Relaxed structures: BaNi3Zn2

In BaNi3Zn2, every Zn atom was replaced by Li or Cu. Each began in the structure of BaNi3Zn2, and the atoms and the lattice relaxed within its symmetry.

BaNi3Zn2 (P6/mmm), relaxed in rev-vdW-DF2 (VASP):
{"group": "P6/mmm", "cell": {"a": 5.412, "c": 3.86}, "sites": [["Ba", "1a", 0, 0, 0], ["Ni", "3g", 0, 0.5, 0.5], ["Zn", "2c", "1/3", "2/3", 0]]}

BaNi3Zn2 (P6/mmm), relaxed in LAK (VASP):
{"group": "P6/mmm", "cell": {"a": 5.511, "c": 3.932}, "sites": [["Ba", "1a", 0, 0, 0], ["Ni", "3g", 0, 0.5, 0.5], ["Zn", "2c", "1/3", "2/3", 0]]}

BaNi3Zn2 (P6/mmm), relaxed in TM (VASP):
{"group": "P6/mmm", "cell": {"a": 5.346, "c": 3.844}, "sites": [["Ba", "1a", 0, 0, 0], ["Ni", "3g", 0, 0.5, 0.5], ["Zn", "2c", "1/3", "2/3", 0]]}

BaNi3Zn2 (P6/mmm), relaxed in HSE06 (our DFT code):
{"group": "P6/mmm", "cell": {"a": 5.452, "c": 3.832}, "sites": [["Ba", "1a", 0, 0, 0], ["Ni", "3g", 0, 0.5, 0.5], ["Zn", "2c", "1/3", "2/3", 0]]}

BaNi3Zn2 (P6/mmm), relaxed in HSE12s (our DFT code):
{"group": "P6/mmm", "cell": {"a": 5.472, "c": 3.816}, "sites": [["Ba", "1a", 0, 0, 0], ["Ni", "3g", 0, 0.5, 0.5], ["Zn", "2c", "1/3", "2/3", 0]]}

BaNi3Zn2 (P6/mmm), relaxed in AM05 (SIESTA):
{"group": "P6/mmm", "cell": {"a": 5.318, "c": 3.833}, "sites": [["Ba", "1a", 0, 0, 0], ["Ni", "3g", 0, 0.5, 0.5], ["Zn", "2c", "1/3", "2/3", 0]]}

BaNi3Li2 (P6/mmm), relaxed in PBEsol (our DFT code):
{"group": "P6/mmm", "cell": {"a": 5.086, "c": 4.048}, "sites": [["Ba", "1a", 0, 0, 0], ["Li", "2c", "1/3", "2/3", 0], ["Ni", "3g", 0, 0.5, 0.5]]}

BaNi3Li2 (P6/mmm), relaxed in rev-vdW-DF2 (VASP):
{"group": "P6/mmm", "cell": {"a": 5.177, "c": 4.055}, "sites": [["Ba", "1a", 0, 0, 0], ["Li", "2c", "1/3", "2/3", 0], ["Ni", "3g", 0, 0.5, 0.5]]}

BaNi3Li2 (P6/mmm), relaxed in LAK (VASP):
{"group": "P6/mmm", "cell": {"a": 5.294, "c": 4.163}, "sites": [["Ba", "1a", 0, 0, 0], ["Li", "2c", "1/3", "2/3", 0], ["Ni", "3g", 0, 0.5, 0.5]]}

BaNi3Li2 (P6/mmm), relaxed in TM (VASP):
{"group": "P6/mmm", "cell": {"a": 5.101, "c": 4.035}, "sites": [["Ba", "1a", 0, 0, 0], ["Li", "2c", "1/3", "2/3", 0], ["Ni", "3g", 0, 0.5, 0.5]]}

BaNi3Li2 (P6/mmm), relaxed in HSE06 (our DFT code):
{"group": "P6/mmm", "cell": {"a": 5.251, "c": 3.954}, "sites": [["Ba", "1a", 0, 0, 0], ["Li", "2c", "1/3", "2/3", 0], ["Ni", "3g", 0, 0.5, 0.5]]}

BaNi3Li2 (P6/mmm), relaxed in HSE12s (our DFT code):
{"group": "P6/mmm", "cell": {"a": 5.289, "c": 3.897}, "sites": [["Ba", "1a", 0, 0, 0], ["Li", "2c", "1/3", "2/3", 0], ["Ni", "3g", 0, 0.5, 0.5]]}

BaNi3Li2 (P6/mmm), relaxed in AM05 (SIESTA):
{"group": "P6/mmm", "cell": {"a": 5.108, "c": 4.031}, "sites": [["Ba", "1a", 0, 0, 0], ["Li", "2c", "1/3", "2/3", 0], ["Ni", "3g", 0, 0.5, 0.5]]}

BaNi3Cu2 (P6/mmm), relaxed in PBEsol (our DFT code):
{"group": "P6/mmm", "cell": {"a": 5.141, "c": 3.902}, "sites": [["Ba", "1a", 0, 0, 0], ["Cu", "2c", "1/3", "2/3", 0], ["Ni", "3g", 0, 0.5, 0.5]]}

BaNi3Cu2 (P6/mmm), relaxed in rev-vdW-DF2 (VASP):
{"group": "P6/mmm", "cell": {"a": 5.21, "c": 3.939}, "sites": [["Ba", "1a", 0, 0, 0], ["Cu", "2c", "1/3", "2/3", 0], ["Ni", "3g", 0, 0.5, 0.5]]}

BaNi3Cu2 (P6/mmm), relaxed in LAK (VASP):
{"group": "P6/mmm", "cell": {"a": 5.317, "c": 4.008}, "sites": [["Ba", "1a", 0, 0, 0], ["Cu", "2c", "1/3", "2/3", 0], ["Ni", "3g", 0, 0.5, 0.5]]}

BaNi3Cu2 (P6/mmm), relaxed in TM (VASP):
{"group": "P6/mmm", "cell": {"a": 5.148, "c": 3.908}, "sites": [["Ba", "1a", 0, 0, 0], ["Cu", "2c", "1/3", "2/3", 0], ["Ni", "3g", 0, 0.5, 0.5]]}

BaNi3Cu2 (P6/mmm), relaxed in HSE06 (our DFT code):
{"group": "P6/mmm", "cell": {"a": 5.224, "c": 3.948}, "sites": [["Ba", "1a", 0, 0, 0], ["Cu", "2c", "1/3", "2/3", 0], ["Ni", "3g", 0, 0.5, 0.5]]}

BaNi3Cu2 (P6/mmm), relaxed in HSE12s (our DFT code):
{"group": "P6/mmm", "cell": {"a": 5.236, "c": 3.942}, "sites": [["Ba", "1a", 0, 0, 0], ["Cu", "2c", "1/3", "2/3", 0], ["Ni", "3g", 0, 0.5, 0.5]]}

BaNi3Cu2 (P6/mmm), relaxed in AM05 (SIESTA):
{"group": "P6/mmm", "cell": {"a": 5.147, "c": 3.882}, "sites": [["Ba", "1a", 0, 0, 0], ["Cu", "2c", "1/3", "2/3", 0], ["Ni", "3g", 0, 0.5, 0.5]]}

BaNi3Li2 (P6/mmm), held on the lattice of BaNi3Zn2, spin-polarized, relaxed in r2SCAN (our DFT code):
{"group": "P6/mmm", "cell": {"a": 5.405, "c": 3.832}, "sites": [["Ba", "1a", 0, 0, 0], ["Li", "2c", "1/3", "2/3", 0], ["Ni", "3g", 0, 0.5, 0.5]]}

BaNi3Li2 (P6/mmm), held on the lattice of BaNi3Zn2, spin-polarized, relaxed in PBEsol (our DFT code):
{"group": "P6/mmm", "cell": {"a": 5.337, "c": 3.826}, "sites": [["Ba", "1a", 0, 0, 0], ["Li", "2c", "1/3", "2/3", 0], ["Ni", "3g", 0, 0.5, 0.5]]}

BaNi3Li2 (P6/mmm), held on the lattice of BaNi3Zn2, spin-polarized, relaxed in rev-vdW-DF2 (VASP):
{"group": "P6/mmm", "cell": {"a": 5.412, "c": 3.859}, "sites": [["Ba", "1a", 0, 0, 0], ["Li", "2c", "1/3", "2/3", 0], ["Ni", "3g", 0, 0.5, 0.5]]}

BaNi3Li2 (P6/mmm), held on the lattice of BaNi3Zn2, spin-polarized, relaxed in LAK (VASP):
{"group": "P6/mmm", "cell": {"a": 5.511, "c": 3.932}, "sites": [["Ba", "1a", 0, 0, 0], ["Li", "2c", "1/3", "2/3", 0], ["Ni", "3g", 0, 0.5, 0.5]]}

BaNi3Li2 (P6/mmm), held on the lattice of BaNi3Zn2, spin-polarized, relaxed in TM (VASP):
{"group": "P6/mmm", "cell": {"a": 5.347, "c": 3.843}, "sites": [["Ba", "1a", 0, 0, 0], ["Li", "2c", "1/3", "2/3", 0], ["Ni", "3g", 0, 0.5, 0.5]]}

BaNi3Li2 (P6/mmm), held on the lattice of BaNi3Zn2, spin-polarized, relaxed in HSE06 (our DFT code):
{"group": "P6/mmm", "cell": {"a": 5.452, "c": 3.833}, "sites": [["Ba", "1a", 0, 0, 0], ["Li", "2c", "1/3", "2/3", 0], ["Ni", "3g", 0, 0.5, 0.5]]}

BaNi3Li2 (P6/mmm), held on the lattice of BaNi3Zn2, spin-polarized, relaxed in HSE12s (our DFT code) (doubtful):
{"group": "P6/mmm", "cell": {"a": 5.472, "c": 3.816}, "sites": [["Ba", "1a", 0, 0, 0], ["Li", "2c", "1/3", "2/3", 0], ["Ni", "3g", 0, 0.5, 0.5]]}

BaNi3Li2 (P6/mmm), held on the lattice of BaNi3Zn2, spin-polarized, relaxed in AM05 (SIESTA):
{"group": "P6/mmm", "cell": {"a": 5.318, "c": 3.834}, "sites": [["Ba", "1a", 0, 0, 0], ["Li", "2c", "1/3", "2/3", 0], ["Ni", "3g", 0, 0.5, 0.5]]}
